Tetragonal YAg4Zn2 from first principles

YAg4Zn2 was modelled from YCu4Zn2 (I4/mmm) by replacing Cu by Ag.

Structure relaxed by r2SCAN in our DFT code. Relaxed separately: the hybrid HSE06 (our DFT code), PBEsol (our DFT code) and the machine-learned potential PET-OMat-S.

Computing times, on virtual CPUs of a shared AMD EPYC server
Method | k-points | One run
r2SCAN (our DFT code) | 10×10×10 | 92 s on 1 CPU
PBEsol (our DFT code) | 10×10×10 | 56 s on 1 CPU
r2SCAN+rVV10 (our DFT code) | 10×10×10 | 48 s on 1 CPU
HSE06 (our DFT code) | 8×8×8 | 86 s on 8 CPUs
PET-OMat-S | n/a | under 1 s on 1 CPU
One run is the wall time to compute the 7-atom cell from scratch, at fixed geometry with those k-points, plus any analysis of its bands, orbitals and charges, which differs between methods.

HSE06 tends to make a metal's bands too wide and its moments too large, so a GGA is often nearer to measurement. The density of states is a broadened average over interpolated bands, and can be 20% or more from the value at the Fermi level itself.

{"space_group": "I4/mmm (No. 139)", "abc_angstrom": [6.95, 6.95, 5.239], "angles": [90, 90, 90], "sites": [["Ag", "8h", 0.3032, 0.3032, 0], ["Zn", "4d", 0, 0.5, 0.25], ["Y", "2a", 0, 0, 0]]}

Property | r2SCAN | HSE06 | PBEsol | PET-OMat-S
Formation energy (eV/atom) | −0.185 | −0.195 | −0.212 | −0.217
Volume per atom (Å³) | 18.07 | 18.56 | 17.58 | 18.66
Bulk modulus (GPa) | n/a | n/a | 102 | 84
Density of states within 0.4 eV of E_F (states/eV per atom) | 0.42 | 0.38 | 0.42 | n/a
Shear modulus (GPa) | n/a | n/a | 26 | 17
Debye temperature from elasticity (K) | n/a | n/a | 221 | 183

It has no band gap in r2SCAN. It has none in HSE06 either. GAM in the program VASP disagrees on the formation energy, giving −0.043 eV/atom.

At 0 K, r2SCAN finds no imaginary vibration at the zone centre.